Relaxed structures from a DFT study of 3C-SiC (F-43m) with Te on 0.926% of the Si sites (4.5×10²⁰ cm⁻³); periodic array of neutral dopants, at the undoped r2SCAN lattice

They can include metastable forms, forms that only their symmetry keeps from distorting, and reference structures, such as a clean host or a free molecule. Many lattices were held, and may come from another functional.

A doped cell (108 C, 107 Si and 1 Te atoms), relaxed in r2SCAN on the undoped crystal's lattice:
216
Lattice="13.07 0 0 0 13.07 0 0 0 13.07" pbc="T T T"
Te -0.001 0.001 -0.001
Si 4.368 0 0
Si 8.702 0 0
Si 6.535 2.181 0
Si 10.839 2.231 0.02
Si 0 4.368 0
Si 4.369 4.369 -0.001
Si 8.701 4.369 0.001
Si 2.181 6.535 0
Si 6.535 6.535 0
Si 10.889 6.535 0
Si 0 8.702 0
Si 4.369 8.701 0.001
Si 8.701 8.701 -0.001
Si 2.231 10.839 0.019
Si 6.535 10.889 0
C 5.447 1.09 1.09
C 9.799 1.09 1.09
C 3.283 3.283 1.096
C 7.622 3.27 1.089
C 11.98 3.271 1.09
C 1.09 5.447 1.09
C 5.45 5.45 1.091
C 9.8 5.448 1.089
C 3.27 7.622 1.09
C 7.62 7.62 1.091
C 11.98 7.623 1.09
C 1.09 9.799 1.09
C 5.448 9.8 1.09
C 9.787 9.787 1.096
C 3.271 11.98 1.09
C 7.623 11.98 1.09
C 1.184 1.184 1.184
C 11.886 11.886 1.184
Si 6.535 0 2.181
Si 10.839 0.02 2.231
Si 4.369 2.183 2.183
Si 8.702 2.186 2.186
Si 13.05 2.231 2.231
Si 2.183 4.369 2.183
Si 6.535 4.36 2.181
Si 10.884 4.368 2.186
Si 0 6.535 2.181
Si 4.36 6.535 2.182
Si 8.71 6.535 2.181
Si 2.186 8.703 2.186
Si 6.535 8.71 2.182
Si 10.887 8.701 2.183
Si 0.019 10.839 2.231
Si 4.367 10.884 2.186
Si 8.701 10.887 2.183
Si 2.231 13.051 2.231
C 3.283 1.096 3.283
C 7.622 1.089 3.27
C 11.98 1.09 3.271
C 1.096 3.283 3.283
C 5.449 3.27 3.27
C 9.801 3.269 3.269
C 3.27 5.449 3.27
C 7.624 5.446 3.269
C 11.981 5.448 3.27
C 1.09 7.622 3.27
C 5.446 7.624 3.269
C 9.8 7.621 3.27
C 3.269 9.801 3.269
C 7.621 9.8 3.27
C 11.974 9.787 3.283
C 1.09 11.98 3.271
C 5.448 11.98 3.27
C 9.787 11.974 3.283
Si 0 0 4.368
Si 8.701 0.001 4.369
Si 2.183 2.183 4.369
Si 6.535 2.181 4.36
Si 10.884 2.186 4.368
Si -0.001 4.369 4.369
Si 4.359 4.359 4.359
Si 8.71 4.36 4.36
Si 2.182 6.535 4.36
Si 6.535 6.535 4.359
Si 10.889 6.535 4.36
Si 0.001 8.701 4.369
Si 4.36 8.71 4.36
Si 8.711 8.711 4.359
Si 2.186 10.884 4.367
Si 6.535 10.889 4.36
Si 10.887 10.887 4.369
Si 4.369 13.069 4.369
C 1.09 1.09 5.447
C 5.45 1.091 5.45
C 9.8 1.089 5.448
C 3.27 3.27 5.449
C 7.624 3.269 5.446
C 11.981 3.27 5.448
C 1.091 5.45 5.45
C 5.447 5.446 5.447
C 9.801 5.446 5.446
C 3.269 7.624 5.446
C 7.624 7.623 5.447
C 11.979 7.62 5.45
C 1.09 9.8 5.448
C 5.446 9.801 5.446
C 9.8 9.8 5.449
C 3.27 11.98 5.448
C 7.62 11.979 5.45
C 11.98 11.98 5.447
Si 2.181 0 6.535
Si 6.535 0 6.535
Si 10.889 0 6.535
Si 0 2.181 6.535
Si 4.36 2.181 6.535
Si 8.71 2.181 6.535
Si 2.181 4.36 6.535
Si 6.535 4.358 6.535
Si 10.889 4.36 6.535
Si 0 6.535 6.535
Si 4.359 6.535 6.535
Si 8.712 6.535 6.535
Si 2.182 8.71 6.535
Si 6.535 8.712 6.535
Si 10.889 8.71 6.535
Si 0 10.889 6.535
Si 4.36 10.889 6.535
Si 8.71 10.889 6.535
C 3.27 1.089 7.622
C 7.62 1.091 7.62
C 11.98 1.09 7.623
C 1.089 3.27 7.622
C 5.446 3.269 7.624
C 9.8 3.27 7.621
C 3.269 5.446 7.624
C 7.624 5.446 7.624
C 11.979 5.45 7.62
C 1.091 7.62 7.62
C 5.447 7.623 7.624
C 9.801 7.624 7.624
C 3.27 9.8 7.621
C 7.624 9.801 7.624
C 11.981 9.8 7.622
C 1.09 11.98 7.623
C 5.45 11.979 7.62
C 9.8 11.981 7.622
Si 0 0 8.702
Si 4.369 0.001 8.701
Si 2.186 2.186 8.702
Si 6.535 2.181 8.71
Si 10.887 2.183 8.701
Si 0.001 4.369 8.701
Si 4.36 4.36 8.71
Si 8.711 4.359 8.711
Si 2.181 6.535 8.71
Si 6.535 6.535 8.712
Si 10.889 6.535 8.71
Si -0.001 8.701 8.701
Si 4.359 8.711 8.711
Si 8.71 8.71 8.71
Si 2.183 10.887 8.701
Si 6.535 10.889 8.71
Si 10.884 10.884 8.702
Si 8.701 13.069 8.701
C 1.09 1.09 9.799
C 5.448 1.089 9.8
C 9.787 1.096 9.787
C 3.269 3.269 9.801
C 7.621 3.27 9.8
C 11.974 3.283 9.787
C 1.089 5.448 9.8
C 5.446 5.446 9.801
C 9.8 5.449 9.8
C 3.27 7.621 9.8
C 7.624 7.624 9.801
C 11.981 7.622 9.8
C 1.096 9.787 9.787
C 5.449 9.8 9.8
C 9.801 9.801 9.801
C 3.283 11.974 9.787
C 7.622 11.981 9.8
C 11.98 11.98 9.799
Si 2.231 0.02 10.839
Si 0.02 2.231 10.839
Si 13.05 10.839 10.839
Si 10.839 13.05 10.839
Si 6.535 0 10.889
Si 4.368 2.186 10.884
Si 8.701 2.183 10.887
Si 2.186 4.368 10.884
Si 6.535 4.36 10.889
Si 10.887 4.369 10.887
Si 0 6.535 10.889
Si 4.36 6.535 10.889
Si 8.71 6.535 10.889
Si 2.183 8.701 10.887
Si 6.535 8.71 10.889
Si 10.884 8.702 10.884
Si 4.369 10.887 10.887
Si 8.702 10.884 10.884
C 11.886 1.184 11.886
C 1.184 11.886 11.886
C 3.271 1.09 11.98
C 7.623 1.09 11.98
C 1.09 3.271 11.98
C 5.448 3.27 11.981
C 9.787 3.283 11.974
C 3.27 5.448 11.981
C 7.62 5.45 11.979
C 11.98 5.447 11.98
C 1.09 7.623 11.98
C 5.45 7.62 11.979
C 9.8 7.622 11.981
C 3.283 9.787 11.974
C 7.622 9.8 11.981
C 11.98 9.799 11.98
C 5.447 11.98 11.98
C 9.799 11.98 11.98
Si 2.231 2.231 13.05
Si 10.839 10.839 13.05
